Relaxed structures: Zn2SeTe

In Zn2SeTe, one Te atom in 6 (site 1 of 2) was replaced by S, Br or I. All runs used one cell of 24 atoms, in which the atoms and the lattice relaxed.

S substituting for Te (site 1 of 2) in Zn2SeTe (P2), 1 in 6, relaxed in PBEsol (VASP):
24
Lattice="-7.0837 4.0924 -0.0072 7.0474 4.0297 0.0092 0.0074 -4.0633 -9.184" pbc="T T T"
Zn -1.689 1.072 -7.778
Zn 5.368 1.021 -7.735
Zn 1.687 -1.084 -7.608
Zn 1.682 2.991 -7.487
Te -1.666 -0.978 -6.105
Se 1.722 0.939 -6.088
Se -5.328 1.049 -6.09
Te -1.84 3.072 -6.091
Zn -3.509 0.152 -4.623
Zn -0.038 1.88 -4.625
Zn 0.078 6.047 -4.462
Zn 3.404 0.034 -4.446
S -5.359 3.101 -3.077
Te 1.709 3.074 -3.083
Se -1.739 0.988 -3.047
Se -1.763 5.051 -3.04
Zn 1.65 0.9 -1.579
Zn -1.665 3.002 -1.591
Zn 5.306 2.962 -1.582
Zn 1.703 5.287 -1.57
Se 0.022 2.011 -0.039
Te -3.575 4.004 -0.021
Te 3.474 4.061 -0.035
Se 0.005 6.198 -0.014

Br substituting for Te (site 1 of 2) in Zn2SeTe (P2), 1 in 6, relaxed in PBEsol (VASP):
24
Lattice="-7.0963 4.0477 -0.0485 7.087 4.0317 0.0463 -0.059 -4.0359 -9.4323" pbc="T T T"
Se -0.064 -1.946 -9.413
Te -3.646 -0.181 -9.442
Zn -1.749 1.013 -8.022
Zn 5.415 0.884 -7.904
Zn 1.622 -1.108 -7.762
Zn 1.551 2.903 -7.721
Se -5.462 0.94 -6.346
Se 1.569 0.898 -6.287
Te -1.823 -1.08 -6.219
Te -1.995 2.918 -6.169
Zn -3.432 0.684 -4.885
Zn 3.664 1.081 -4.934
Zn -0.079 1.885 -4.687
Zn -0.027 5.789 -4.672
Te 1.895 2.939 -3.302
Br -5.362 2.89 -3.224
Se -1.712 0.942 -3.061
Se -1.719 4.973 -3.067
Zn -1.678 2.937 -1.636
Zn 5.375 2.94 -1.59
Zn 1.512 4.908 -1.509
Zn 1.838 1.214 -1.345
Te 3.501 3.954 0.015
Se -0.011 6.143 -0.029

I substituting for Te (site 1 of 2) in Zn2SeTe (P2), 1 in 6, relaxed in PBEsol (VASP):
24
Lattice="-7.1063 4.054 -0.0888 7.1023 4.0474 0.0894 -0.1152 -4.0514 -9.4648" pbc="T T T"
Te -3.671 -0.146 -9.485
Se -0.112 -1.955 -9.441
Te 3.418 -0.089 -9.413
Zn -1.806 1.038 -8.023
Zn 5.362 0.908 -7.884
Zn 1.577 -1.117 -7.777
Zn 1.527 2.912 -7.785
Se -5.503 0.918 -6.434
Se 1.533 0.922 -6.338
Te -1.903 -1.078 -6.247
Te -2.032 2.939 -6.177
Zn -3.508 0.698 -4.861
Zn 3.602 1.075 -4.9
Zn -0.11 5.744 -4.769
Zn -0.093 1.899 -4.712
I -5.288 2.951 -3.306
Te 1.879 2.951 -3.293
Se -1.708 0.934 -3.081
Se -1.732 4.977 -3.086
Zn -1.673 2.93 -1.648
Zn 5.391 2.94 -1.575
Zn 1.821 1.179 -1.353
Zn 1.501 4.854 -1.429
Se -0.018 6.163 -0.017
